W2CoPt9 (P4/mmm)

W2CoPt9 was derived from Cr2FePt9 (P4/mmm) by replacing Cr by W, then replacing Fe by Co.

Method
Structure relaxed by r2SCAN in a DFT program. Relaxed separately: the hybrid HISS and PBEsol.

Computing times, on virtual CPUs of a shared AMD EPYC server
Method | k-points | One run
r2SCAN | 9×9×3 | 2.4 min on 1 CPU
PBEsol | 9×9×3 | 1.8 min on 1 CPU
r2SCAN (second run) | 9×9×3 | 97 s on 1 CPU
HISS | 9×9×3 | 89 s on 16 CPUs
PBEsol+DMFT (w2dynamics) | 10×10×4 | not given
One run is the wall time to compute the 12-atom cell from scratch, at fixed geometry with those k-points, plus any analysis of its bands, orbitals and charges, which differs between methods. DMFT's k-points and times are for primitive cells, which can have fewer atoms, and one run covers its bands and all the iterations of its loop.

r2SCAN tends to overstate a metal's moments. HISS tends to make a metal's bands too wide and its moments too large, so a GGA is often nearer to measurement. HISS is a doubly range-separated hybrid on PBE, with exact exchange only at middle range. The density of states is a broadened average over interpolated bands, and can be 20% or more from the value at the Fermi level itself. Bulk W2CoPt9 was computed with parallel spins. At its relaxed geometry under PBEsol, the lower of two antiparallel starts ends within 15 meV per magnetic atom, so the true order is left open.

Structure
The crystal is tetragonal (P4/mmm). Its primitive cell in POSCAR format:
W2CoPt9
1.0
3.9434 0 0
0 3.9434 0
0 0 11.6224
W Co Pt
2 1 9
Direct
0 0 0.3235
0 0 0.6765
0 0 0
0.5 0.5 0
0 0.5 0.5
0.5 0 0.5
0.5 0.5 0.3334
0.5 0.5 0.6666
0 0.5 0.1666
0 0.5 0.8334
0.5 0 0.1666
0.5 0 0.8334

Properties
Property | Method and value
Formation energy (eV/atom) | r2SCAN gives −0.163, PBEsol gives −0.135
Spin moment per atom (μB) | r2SCAN gives 0.08, HISS gives 0.05, PBEsol gives 0.11
Volume per atom (Å³) | r2SCAN gives 15.06, HISS gives 14.86, PBEsol gives 14.77
Bulk modulus (GPa) | r2SCAN gives 274, PBEsol gives 287
Density of states within 0.4 eV of E_F (states/eV per atom) | r2SCAN gives 0.78, HISS gives 0.38, PBEsol gives 1.08

It has no band gap in r2SCAN, and the states at the Fermi level are mainly Pt d and W d. It has none in HISS either. Dynamical mean-field theory (PBEsol+DMFT in w2dynamics; U = 7.3 eV and J = 0.88 eV on Co d) describes the paramagnet at 600 K. Such results depend on U and J. The paramagnet is a metal whose carriers scatter off the localised d electrons of Co, so no mass enhancement is given. It has unscreened d moments of up to 1.8 μB.

Stability
At 0 K, PBEsol finds no imaginary vibration at the zone centre.